ErNiGe3 (Cmmm)

The starting structure is Materials Project mp-1078854.

Method
VASP relaxed the atoms and the lattice in PBE, with PBE PAW potentials (Ni_pv, Ge_d, Er_3), a 520 eV cutoff, Gaussian smearing of 0.1 eV and 7×6×6 k-points along the computed cell's own vectors. The spins are collinear and spin–orbit coupling is left out, so no moment has an orbital part. An atom's moment is the part within a sphere round it, so the atoms' moments needn't add up to the cell's.

Computing times, on virtual CPUs of a shared Intel Xeon server
Method | k-points | Work | Runs | Total CPU time
PBE (VASP) | 7×6×6 | 1 cell of 10 atoms, relaxed | 7 | 5.1 h
A total includes any relaxation, mostly from another method's geometry, and further runs for band edges, spin states, other properties or references, whose cells and meshes can differ.

The 4f electrons of Er are frozen in the core, as in Er³⁺, so no computed moment includes theirs. By Hund's rules the free ion has 9 μB, from spin and orbit together, and a crystal's field can lower that. The PBE formation energy is against the pure elements, each relaxed by the same method, and has no fitted corrections. In a test on known compounds, such values lay typically 0.05 eV per atom from measured enthalpies, and over 0.18 in one case of ten. It doesn't show whether the crystal is stable against other compounds.

Structure
The crystal is orthorhombic (Cmmm). Its 10-atom cell in JSON:
{"lattice_angstrom": [[0.0, 0.0, -4.0759], [-4.0798, 0.0, 0.0], [-2.0399, 10.8309, 0.0]], "species": ["Ni", "Ni", "Ge", "Ge", "Ge", "Ge", "Ge", "Ge", "Er", "Er"], "fractional": [[0.0, 0.3887, 0.2226], [0.0, 0.6113, 0.7774], [0.0, 0.2833, 0.4333], [0.0, 0.7167, 0.5667], [0.5, 0.4425, 0.1151], [0.5, 0.5575, 0.8849], [0.0, 0.0576, 0.8848], [0.0, 0.9424, 0.1152], [0.5, 0.1684, 0.6632], [0.5, 0.8316, 0.3368]]}

Spin moments in μB, without the 4f electrons of Er, in the same order of atoms:
PBE: 0.00 0.00 0.00 0.00 0.00 0.00 0.00 0.00 0.00 0.00

Results
Property | Method and value
Net spin moment of the 10-atom cell, without the 4f electrons of Er | PBE gives 0.00 μB
Formation energy | PBE gives −0.550 eV/atom
Volume | PBE gives 18.01 Å³ per atom

In PBE the state given has no atom with a moment of 0.1 μB or more, and no gap or one of under 0.1 eV. Its spins started with sizes of 1.5 μB on Ni. The crystal was first relaxed from a start with parallel spins, and two other patterns of signs were then tried at that geometry. Both ended with much the same moments as the first. An order that wasn't tried may lie lower. The relaxation kept the symmetry of the atoms and their starting spins. Any distortions of under 0.02 Å were then averaged out.